Orthorhombic CsRbVF7 from first principles

The starting structure is that of Rb2TaF7 (Pmmn), with Ta replaced by V, and the Rb on one of its sites replaced by Cs.

VASP relaxed the atoms and the lattice in PBE+U, with PBE PAW potentials (F, V_pv, Rb_sv, Cs_sv), a 520 eV cutoff, Gaussian smearing of 0.05 eV, U = 3.25 eV on V d and 4×4×2 k-points along the computed cell's own vectors. r2SCAN was run once at that geometry, with no U, from the same starting spins. The spins are collinear and spin–orbit coupling is left out, so no moment has an orbital part. An atom's moment is the part within a sphere round it, so the atoms' moments needn't add up to the cell's.

Computing times, on virtual CPUs of a shared Intel Xeon server
Method | k-points | Work | Runs | Total CPU time
PBE+U (VASP) | 4×4×2 | 1 cell of 20 atoms, relaxed | 4 | 2.2 h
r2SCAN (VASP) | 4×4×2 | 1 cell of 20 atoms, fixed geometry | 1 | 1.7 h
A total includes any relaxation, mostly from another method's geometry, and further runs for band edges, spin states, other properties or references, whose cells and meshes can differ.

The PBE+U formation energy is against the pure elements, each relaxed by the same method but with no U on V. It includes the fitted corrections of Wang et al. (2021) that the Materials Project uses: −0.462 eV for each F and −1.700 eV for each V. In a test on known compounds, such values lay typically 0.05 eV per atom from measured enthalpies, and over 0.18 in one case of ten. It doesn't show whether the crystal is stable against other compounds.

The crystal is orthorhombic (Pmmn). Its 20-atom cell in POSCAR format:
CsRbVF7
1.0
5.9382 0 0
0 6.1131 0
0 0 10.7956
F V Rb Cs
14 2 2 2
Direct
0.7707 0.2993 0.8053
0.7293 0.2007 0.1947
0.2707 0.7993 0.1947
0.2293 0.7007 0.8053
0.2293 0.2993 0.8053
0.7293 0.7993 0.1947
0.2707 0.2007 0.1947
0.7707 0.7007 0.8053
0 0.5 0.9497
0.5 0 0.0503
0 0.3125 0.6277
0 0.6875 0.6277
0.5 0.1875 0.3723
0.5 0.8125 0.3723
0 0.5 0.7674
0.5 0 0.2326
0 0 0.9921
0.5 0.5 0.0079
0 0.5 0.3631
0.5 0 0.6369

Spin moments in μB, in the same order of atoms:
PBE+U: 0.00 0.00 0.00 0.00 0.00 0.00 0.00 0.00 0.00 0.00 0.00 0.00 0.00 0.00 0.00 0.00 0.00 0.00 0.00 0.00
r2SCAN: 0.00 0.00 0.00 0.00 0.00 0.00 0.00 0.00 0.00 0.00 0.00 0.00 0.00 0.00 0.00 0.00 0.00 0.00 0.00 0.00

Property | Method and value
Net spin moment of the 20-atom cell | PBE+U gives 0.00 μB, r2SCAN gives 0.00 μB
Formation energy | PBE+U gives −2.980 eV/atom
Volume | PBE+U gives 19.59 Å³ per atom

In PBE+U the state given has no atom with a moment of 0.1 μB or more, and a gap at the computed k-points. Its spins started with sizes of 3 μB on V. The crystal was first relaxed from a start with parallel spins, and one other pattern of signs was then tried at that geometry. That ended with much the same moments as the first. An order that wasn't tried may lie lower. The relaxation kept the symmetry of the atoms and their starting spins. Any distortions of under 0.02 Å were then averaged out.